Crystal record: GaInY2N4 (P2/m)

GaInY2N4 was derived from ScInAl2N4 (P2/m; itself made from ScN by substitution) by replacing Sc by Ga, then replacing Al by Y.

The geometry is from PBEsol (VASP, 520 eV cutoff) under symmetry constraints. Single-point runs followed with G0W0@PBE (VASP). Values from the machine-learned potential MACE-MPA-0 follow a separate relaxation.

Computing times, on virtual CPUs of a shared server
Method | k-points | One run
PBEsol (VASP) | 5×8×5 | not given
r2SCAN (GPAW) | 5×8×5 | 7.9 min on 8 CPUs
PBE0@PBE (GPAW) | 3×5×3 | 4 min on 2 CPUs
G0W0@PBE (VASP) | 3×4×2 | not given
MACE-MPA-0 | n/a | under 1 s on 1 CPU
One run is the wall time to compute the 8-atom cell from scratch, at fixed geometry with those k-points, plus any analysis of its bands, orbitals and charges, which differs between methods.

A machine-learned potential finds that this structure, once disturbed, distorts and gains at least 15 meV per atom. The G0W0@PBE gap is rough, as its k-mesh is coarse.

data_GaInY2N4
_symmetry_space_group_name_H-M 'P2/m'
_symmetry_Int_Tables_number 10
_cell_length_a 5.534
_cell_length_b 3.358
_cell_length_c 5.785
_cell_angle_alpha 90
_cell_angle_beta 109.95
_cell_angle_gamma 90
loop_
_atom_site_label
_atom_site_fract_x
_atom_site_fract_y
_atom_site_fract_z
N1 0.24 0 0.7566
N2 0.2379 0.5 0.2403
Y1 0.5 0.5 0
Y2 0.5 0 0.5
Ga1 0 0 0
In1 0 0.5 0.5

Band gap (eV): PBEsol gives 1.60, G0W0@PBE gives 2.38
Formation energy (eV/atom): PBEsol gives −0.887, MACE-MPA-0 gives −0.743
Volume per atom (Å³): PBEsol gives 12.63, MACE-MPA-0 gives 13.05
Bulk modulus (GPa): PBEsol gives 177, MACE-MPA-0 gives 145
Harmonic-mean electron mass (m_e): PBEsol gives 0.204

In PBEsol the gap is indirect; the valence edge is mainly N p. Local-orbital LDA in the program SIESTA disagrees on the formation energy, giving −1.309 eV/atom. The hybrid PBE0@PBE in the program GPAW disagrees on the band gap, giving 3.41 eV.

At 0 K, PBEsol finds it unstable, with imaginary vibration at the zone centre (down to 44i cm⁻¹).